Relaxed structures: CNH6F

In a sheet of CNH6F, every N atom was replaced by P or As. Each began in the structure of CNH6F, and the atoms and the in-plane lattice relaxed within its symmetry.

A sheet of CNH6F, relaxed in r2SCAN (VASP):
9
Lattice="4.4631 0 0 -2.2316 3.8652 0 0 0 15.6649" pbc="T T F"
H 0 1.551 6.578
H -0.889 3.09 6.578
H 0.889 3.09 6.578
C 0 2.577 6.945
N 0 2.577 8.418
H -0.869 2.075 8.736
H 0.869 2.075 8.736
H 0 3.58 8.736
F 2.232 1.288 8.767

A sheet of CNH6F, relaxed in PBEsol (GPAW):
9
Lattice="4.4012 0 0 -2.2006 3.8115 0 0 0 15.6649" pbc="T T F"
H 0 1.508 6.553
H -0.894 3.057 6.553
H 0.894 3.057 6.553
C 0 2.541 6.934
N 0 2.541 8.399
H -0.882 2.032 8.735
H 0.882 2.032 8.735
H 0 3.56 8.735
F 2.201 1.271 8.876

A sheet of CNH6F, relaxed in rev-vdW-DF2 (CP2K):
9
Lattice="4.508 0 0 -2.254 3.904 0 0 0 15.6649" pbc="T T F"
H 0 1.567 6.57
H -0.897 3.121 6.57
H 0.897 3.121 6.57
C 0 2.603 6.938
N 0 2.603 8.421
H -0.88 2.094 8.745
H 0.88 2.094 8.745
H 0 3.619 8.745
F 2.254 1.301 8.772

A sheet of CPH6F, unstable to distortion according to a learned potential, relaxed in r2SCAN (VASP):
9
Lattice="5.2495 0 0 -2.6247 4.5462 0 0 0 15.5691" pbc="T T F"
H 0 2.005 6.478
H -0.889 3.544 6.478
H 0.889 3.544 6.478
C 0 3.031 6.846
P 0 3.031 8.657
F 2.625 1.515 8.857
H -1.209 2.333 9.021
H 1.209 2.333 9.021
H 0 4.427 9.021

A sheet of CPH6F, unstable to distortion according to a learned potential, relaxed in PBEsol (GPAW):
9
Lattice="5.1687 0 0 -2.5844 4.4763 0 0 0 15.5691" pbc="T T F"
H 0 1.951 6.434
H -0.895 3.501 6.434
H 0.895 3.501 6.434
C 0 2.984 6.811
P 0 2.984 8.64
H -1.241 2.268 9.011
H 1.241 2.268 9.011
H 0 4.417 9.011
F 2.584 1.492 9.071

A sheet of CPH6F, unstable to distortion according to a learned potential, relaxed in rev-vdW-DF2 (CP2K):
9
Lattice="5.2657 0 0 -2.6328 4.5602 0 0 0 15.5691" pbc="T T F"
H 0 2.005 6.471
H -0.897 3.558 6.471
H 0.897 3.558 6.471
C 0 3.04 6.842
P 0 3.04 8.668
F 2.633 1.52 8.861
H -1.223 2.334 9.024
H 1.223 2.334 9.024
H 0 4.452 9.024

A sheet of CAsH6F, unstable to distortion according to a learned potential, relaxed in r2SCAN (VASP):
9
Lattice="5.3295 0 0 -2.6648 4.6155 0 0 0 15.6583" pbc="T T F"
H 0 2.05 6.437
H -0.89 3.591 6.437
H 0.89 3.591 6.437
C 0 3.077 6.798
As 0 3.077 8.744
F 2.665 1.538 9.13
H -1.307 2.322 9.101
H 1.307 2.322 9.101
H 0 4.586 9.101

A sheet of CAsH6F, unstable to distortion according to a learned potential, relaxed in PBEsol (GPAW):
9
Lattice="5.2599 0 0 -2.63 4.5552 0 0 0 15.6583" pbc="T T F"
H 0 2.001 6.404
H -0.897 3.554 6.404
H 0.897 3.554 6.404
C 0 3.037 6.772
As 0 3.037 8.727
H 2.63 0.02 9.102
H 1.332 2.268 9.102
H 3.927 2.268 9.102
F 2.63 1.518 9.268

A sheet of CAsH6F, unstable to distortion according to a learned potential, relaxed in rev-vdW-DF2 (CP2K):
9
Lattice="5.3681 0 0 -2.6841 4.6489 0 0 0 15.6583" pbc="T T F"
H 0 2.062 6.422
H -0.898 3.618 6.422
H 0.898 3.618 6.422
C 0 3.099 6.785
As 0 3.099 8.756
F 2.684 1.55 9.145
H -1.323 2.335 9.111
H 1.323 2.335 9.111
H 0 4.627 9.111
